Relaxed structures: La2PtAuZn4

In La2PtAuZn4, one Pt atom in 4 was replaced by Co, Ni or Cu. All runs used one cell of 32 atoms, in which the atoms and the lattice relaxed.

La2PtAuZn4 (Amm2), relaxed in PBEsol:
{"group": "Amm2", "cell": {"a": 6.924, "b": 4.515, "c": 9.979}, "sites": [["Au", "2b", 0.5, 0, 0.1277], ["La", "2a", 0, 0, 0.0029], ["La", "2b", 0.5, 0, 0.8337], ["Pt", "2a", 0, 0, 0.7153], ["Zn", "4c", 0.1859, 0, 0.2907], ["Zn", "4c", 0.3082, 0, 0.5498]]}

La2PtAuZn4 (Amm2), relaxed in r2SCAN+rVV10:
{"group": "Amm2", "cell": {"a": 6.973, "b": 4.537, "c": 10.02}, "sites": [["Au", "2b", 0.5, 0, 0.1275], ["La", "2a", 0, 0, 0.0027], ["La", "2b", 0.5, 0, 0.8337], ["Pt", "2a", 0, 0, 0.7155], ["Zn", "4c", 0.185, 0, 0.2902], ["Zn", "4c", 0.3089, 0, 0.5504]]}

La2PtAuZn4 (Amm2), relaxed in HSE06:
{"group": "Amm2", "cell": {"a": 7.343, "b": 4.473, "c": 10.069}, "sites": [["Au", "2b", 0.5, 0, 0.1342], ["La", "2a", 0, 0, 0.9949], ["La", "2b", 0.5, 0, 0.8419], ["Pt", "2a", 0, 0, 0.7087], ["Zn", "4c", 0.1859, 0, 0.282], ["Zn", "4c", 0.305, 0, 0.5584]]}

Co substituting for Pt in La2PtAuZn4 (Amm2), 1 in 4, relaxed in r2SCAN:
{"group": "Cmm2", "cell": {"a": 8.963, "b": 14.273, "c": 10.03}, "sites": [["Au", "4c", 0.25, 0.25, 0.3694], ["Au", "4e", 0, 0.256, 0.8672], ["Co", "2a", 0, 0, 0.2654], ["La", "2a", 0, 0, 0.0313], ["La", "2b", 0, 0.5, 0.9994], ["La", "4c", 0.25, 0.25, 0.6607], ["La", "4d", 0.2405, 0, 0.5013], ["La", "4e", 0, 0.2544, 0.1595], ["Pt", "2b", 0, 0.5, 0.2887], ["Pt", "4d", 0.2494, 0.5, 0.7904], ["Zn", "4e", 0, 0.0924, 0.7313], ["Zn", "4e", 0, 0.148, 0.4264], ["Zn", "4e", 0, 0.3474, 0.4469], ["Zn", "4e", 0, 0.4092, 0.7071], ["Zn", "8f", 0.2446, 0.092, 0.2173], ["Zn", "8f", 0.2457, 0.1533, 0.9458]]}

Co substituting for Pt in La2PtAuZn4 (Amm2), 1 in 4, relaxed in PBEsol:
{"group": "Cmm2", "cell": {"a": 8.937, "b": 13.971, "c": 9.928}, "sites": [["Au", "4c", 0.25, 0.25, 0.3707], ["Au", "4e", 0, 0.2545, 0.869], ["Co", "2a", 0, 0, 0.2665], ["La", "2a", 0, 0, 0.0243], ["La", "2b", 0, 0.5, 0.999], ["La", "4c", 0.25, 0.25, 0.6628], ["La", "4d", 0.243, 0, 0.499], ["La", "4e", 0, 0.2542, 0.162], ["Pt", "2b", 0, 0.5, 0.2877], ["Pt", "4d", 0.2496, 0.5, 0.7889], ["Zn", "4e", 0, 0.0929, 0.7226], ["Zn", "4e", 0, 0.1483, 0.4329], ["Zn", "4e", 0, 0.3464, 0.4499], ["Zn", "4e", 0, 0.4083, 0.7066], ["Zn", "8f", 0.2438, 0.0923, 0.214], ["Zn", "8f", 0.2465, 0.1534, 0.9489]]}

Co substituting for Pt in La2PtAuZn4 (Amm2), 1 in 4, relaxed in r2SCAN+rVV10:
{"group": "Cmm2", "cell": {"a": 8.967, "b": 14.087, "c": 9.978}, "sites": [["Au", "4c", 0.25, 0.25, 0.3705], ["Au", "4e", 0, 0.2555, 0.8685], ["Co", "2a", 0, 0, 0.2651], ["La", "2a", 0, 0, 0.0285], ["La", "2b", 0, 0.5, 0.9987], ["La", "4c", 0.25, 0.25, 0.6621], ["La", "4d", 0.2411, 0, 0.4998], ["La", "4e", 0, 0.2543, 0.1609], ["Pt", "2b", 0, 0.5, 0.2877], ["Pt", "4d", 0.2494, 0.5, 0.7892], ["Zn", "4e", 0, 0.0925, 0.7279], ["Zn", "4e", 0, 0.1484, 0.4294], ["Zn", "4e", 0, 0.3466, 0.4486], ["Zn", "4e", 0, 0.4089, 0.7063], ["Zn", "8f", 0.2444, 0.0921, 0.2155], ["Zn", "8f", 0.246, 0.1536, 0.9474]]}

Co substituting for Pt in La2PtAuZn4 (Amm2), 1 in 4, relaxed in HSE06:
{"group": "Cmm2", "cell": {"a": 8.827, "b": 14.839, "c": 10.045}, "sites": [["Au", "4c", 0.25, 0.25, 0.3653], ["Au", "4e", 0, 0.2557, 0.8628], ["Co", "2a", 0, 0, 0.2623], ["La", "2a", 0, 0, 0.0388], ["La", "2b", 0, 0.5, 0.0043], ["La", "4c", 0.25, 0.25, 0.6548], ["La", "4d", 0.2412, 0, 0.5068], ["La", "4e", 0, 0.2536, 0.1546], ["Pt", "2b", 0, 0.5, 0.2931], ["Pt", "4d", 0.2498, 0.5, 0.7955], ["Zn", "4e", 0, 0.0933, 0.7364], ["Zn", "4e", 0, 0.1449, 0.4205], ["Zn", "4e", 0, 0.3502, 0.4414], ["Zn", "4e", 0, 0.4086, 0.7129], ["Zn", "8f", 0.2457, 0.1514, 0.9405], ["Zn", "8f", 0.2464, 0.093, 0.2239]]}

Ni substituting for Pt in La2PtAuZn4 (Amm2), 1 in 4, relaxed in r2SCAN:
{"group": "Cmm2", "cell": {"a": 9.003, "b": 14.21, "c": 10.021}, "sites": [["Au", "4c", 0.25, 0.25, 0.3699], ["Au", "4e", 0, 0.2529, 0.8691], ["La", "2a", 0, 0, 0.0118], ["La", "2b", 0, 0.5, 0.9995], ["La", "4c", 0.25, 0.25, 0.6626], ["La", "4d", 0.2459, 0, 0.4993], ["La", "4e", 0, 0.255, 0.1623], ["Ni", "2a", 0, 0, 0.2845], ["Pt", "2b", 0, 0.5, 0.2861], ["Pt", "4d", 0.2498, 0, 0.788], ["Zn", "4e", 0, 0.0923, 0.7188], ["Zn", "4e", 0, 0.1497, 0.4358], ["Zn", "4e", 0, 0.3461, 0.4483], ["Zn", "4e", 0, 0.4085, 0.7095], ["Zn", "8f", 0.2418, 0.0912, 0.2147], ["Zn", "8f", 0.2469, 0.1538, 0.9474]]}

Ni substituting for Pt in La2PtAuZn4 (Amm2), 1 in 4, relaxed in PBEsol:
{"group": "Cmm2", "cell": {"a": 8.965, "b": 13.925, "c": 9.932}, "sites": [["Au", "4c", 0.25, 0.25, 0.371], ["Au", "4e", 0, 0.2521, 0.8705], ["La", "2a", 0, 0, 0.0083], ["La", "2b", 0, 0.5, 0.9986], ["La", "4c", 0.25, 0.25, 0.6642], ["La", "4d", 0.2472, 0, 0.4977], ["La", "4e", 0, 0.2551, 0.164], ["Ni", "2a", 0, 0, 0.2835], ["Pt", "2b", 0, 0.5, 0.2853], ["Pt", "4d", 0.2496, 0, 0.7868], ["Zn", "4e", 0, 0.0929, 0.714], ["Zn", "4e", 0, 0.1497, 0.4395], ["Zn", "4e", 0, 0.3458, 0.4507], ["Zn", "4e", 0, 0.4077, 0.7084], ["Zn", "8f", 0.2417, 0.0918, 0.2124], ["Zn", "8f", 0.2475, 0.1538, 0.9499]]}

Ni substituting for Pt in La2PtAuZn4 (Amm2), 1 in 4, relaxed in r2SCAN+rVV10:
{"group": "Cmm2", "cell": {"a": 8.996, "b": 14.04, "c": 9.977}, "sites": [["Au", "4c", 0.25, 0.25, 0.3709], ["Au", "4e", 0, 0.2526, 0.8703], ["La", "2a", 0, 0, 0.0099], ["La", "2b", 0, 0.5, 0.9987], ["La", "4c", 0.25, 0.25, 0.6638], ["La", "4d", 0.2463, 0, 0.4982], ["La", "4e", 0, 0.2552, 0.1635], ["Ni", "2a", 0, 0, 0.2833], ["Pt", "2b", 0, 0.5, 0.2853], ["Pt", "4d", 0.2497, 0, 0.7869], ["Zn", "4e", 0, 0.0925, 0.7167], ["Zn", "4e", 0, 0.1498, 0.4374], ["Zn", "4e", 0, 0.3457, 0.4498], ["Zn", "4e", 0, 0.4082, 0.7087], ["Zn", "8f", 0.2416, 0.0914, 0.2134], ["Zn", "8f", 0.2471, 0.154, 0.9488]]}

Ni substituting for Pt in La2PtAuZn4 (Amm2), 1 in 4, relaxed in HSE06:
{"group": "Cmm2", "cell": {"a": 8.861, "b": 14.788, "c": 10.035}, "sites": [["Au", "4c", 0.25, 0.25, 0.3651], ["Au", "4e", 0, 0.2531, 0.8641], ["La", "2a", 0, 0, 0.0183], ["La", "2b", 0, 0.5, 0.005], ["La", "4c", 0.25, 0.25, 0.656], ["La", "4d", 0.2459, 0, 0.5057], ["La", "4e", 0, 0.2541, 0.156], ["Ni", "2a", 0, 0, 0.2887], ["Pt", "2b", 0, 0.5, 0.2912], ["Pt", "4d", 0.2496, 0, 0.7933], ["Zn", "4e", 0, 0.0934, 0.7257], ["Zn", "4e", 0, 0.148, 0.4299], ["Zn", "4e", 0, 0.349, 0.4413], ["Zn", "4e", 0, 0.4078, 0.7156], ["Zn", "8f", 0.2433, 0.0921, 0.2214], ["Zn", "8f", 0.2465, 0.1518, 0.941]]}

Cu substituting for Pt in La2PtAuZn4 (Amm2), 1 in 4, relaxed in r2SCAN:
{"group": "Cmm2", "cell": {"a": 9.092, "b": 14.077, "c": 10.039}, "sites": [["Au", "4c", 0.25, 0.25, 0.3716], ["Au", "4e", 0, 0.2507, 0.8717], ["Cu", "2a", 0, 0, 0.2924], ["La", "2a", 0, 0, 0.9962], ["La", "2b", 0, 0.5, 0.9976], ["La", "4c", 0.25, 0.25, 0.6661], ["La", "4d", 0.2467, 0.5, 0.498], ["La", "4e", 0, 0.2533, 0.1655], ["Pt", "2b", 0, 0.5, 0.2824], ["Pt", "4d", 0.2489, 0, 0.7851], ["Zn", "4e", 0, 0.0919, 0.7094], ["Zn", "4e", 0, 0.1511, 0.4454], ["Zn", "4e", 0, 0.3442, 0.4499], ["Zn", "4e", 0, 0.4079, 0.711], ["Zn", "8f", 0.2449, 0.0912, 0.211], ["Zn", "8f", 0.2484, 0.1544, 0.9496]]}

Cu substituting for Pt in La2PtAuZn4 (Amm2), 1 in 4, relaxed in PBEsol:
{"group": "Cmm2", "cell": {"a": 9.028, "b": 13.826, "c": 9.959}, "sites": [["Au", "4c", 0.25, 0.25, 0.3721], ["Au", "4e", 0, 0.2506, 0.8723], ["Cu", "2a", 0, 0, 0.2914], ["La", "2a", 0, 0, 0.9956], ["La", "2b", 0, 0.5, 0.9967], ["La", "4c", 0.25, 0.25, 0.6667], ["La", "4d", 0.2468, 0.5, 0.497], ["La", "4e", 0, 0.2535, 0.1661], ["Pt", "2b", 0, 0.5, 0.2822], ["Pt", "4d", 0.2489, 0, 0.7846], ["Zn", "4e", 0, 0.0927, 0.7079], ["Zn", "4e", 0, 0.1509, 0.4468], ["Zn", "4e", 0, 0.3447, 0.4513], ["Zn", "4e", 0, 0.4073, 0.7094], ["Zn", "8f", 0.2447, 0.0919, 0.2097], ["Zn", "8f", 0.2486, 0.1541, 0.9511]]}

Cu substituting for Pt in La2PtAuZn4 (Amm2), 1 in 4, relaxed in r2SCAN+rVV10:
{"group": "Cmm2", "cell": {"a": 9.072, "b": 13.932, "c": 9.997}, "sites": [["Au", "4c", 0.25, 0.25, 0.3722], ["Au", "4e", 0, 0.2508, 0.8723], ["Cu", "2a", 0, 0, 0.2918], ["La", "2a", 0, 0, 0.9962], ["La", "2b", 0, 0.5, 0.9967], ["La", "4c", 0.25, 0.25, 0.6665], ["La", "4d", 0.2469, 0.5, 0.4972], ["La", "4e", 0, 0.2535, 0.166], ["Pt", "2b", 0, 0.5, 0.2817], ["Pt", "4d", 0.2489, 0, 0.7846], ["Zn", "4e", 0, 0.0922, 0.7088], ["Zn", "4e", 0, 0.1511, 0.4461], ["Zn", "4e", 0, 0.3441, 0.4508], ["Zn", "4e", 0, 0.4078, 0.7099], ["Zn", "8f", 0.2447, 0.0914, 0.2103], ["Zn", "8f", 0.2483, 0.1545, 0.9504]]}

Cu substituting for Pt in La2PtAuZn4 (Amm2), 1 in 4, relaxed in HSE06:
{"group": "Cmm2", "cell": {"a": 9.03, "b": 14.526, "c": 10.04}, "sites": [["Au", "4c", 0.25, 0.25, 0.3669], ["Au", "4e", 0, 0.2497, 0.8668], ["Cu", "2a", 0, 0, 0.2958], ["La", "2a", 0, 0, 0], ["La", "2b", 0, 0.5, 0.0041], ["La", "4c", 0.25, 0.25, 0.6602], ["La", "4d", 0.2457, 0.5, 0.5047], ["La", "4e", 0, 0.2519, 0.1597], ["Pt", "2b", 0, 0.5, 0.2882], ["Pt", "4d", 0.249, 0, 0.7898], ["Zn", "4e", 0, 0.0922, 0.714], ["Zn", "4e", 0, 0.1515, 0.4423], ["Zn", "4e", 0, 0.3465, 0.443], ["Zn", "4e", 0, 0.4074, 0.7176], ["Zn", "8f", 0.2474, 0.0919, 0.2164], ["Zn", "8f", 0.2493, 0.153, 0.9436]]}
